Relaxed structures: GeSi2N4

In GeSi2N4, one Ge atom in 4 was replaced by Al or Sb. All runs used one cell of 28 atoms, in which the atoms and the lattice relaxed.

Sb substituting for Ge in GeSi2N4 (P21/m), 1 in 4, spin-polarized, relaxed in PBEsol (GPAW) (doubtful):
28
Lattice="0 -5.9803 0 7.9545 0 -0.0152 -3.9907 2.9902 6.8371" pbc="T T T"
N 5.422 -5.233 0.138
N 5.442 -2.243 0.099
Ge 5.401 -3.733 1.194
Ge 5.401 -0.753 1.194
Si 2.305 -3.737 1.646
Si 2.305 -0.749 1.646
N 1.462 0.748 2.003
N 1.432 -2.243 2.073
N -1.007 -3.743 2.293
N 3.91 -3.697 2.317
N 3.91 -0.788 2.317
N -1.007 -0.742 2.293
Si -0.134 0.748 2.698
Si -0.192 -2.243 2.783
Si 4.091 -3.705 4.048
Si 4.091 -0.78 4.048
N 0.285 0.748 4.367
N 0.018 -2.243 4.527
N 4.969 -2.243 4.528
N 4.721 0.748 4.531
N 2.518 -3.686 4.8
N 2.518 -0.8 4.8
Si 1.623 -2.243 5.237
Si 1.776 0.748 5.205
Sb -1.404 0.748 5.527
Ge -1.475 -2.243 5.652
N -1.446 -0.797 6.772
N -1.446 2.292 6.772
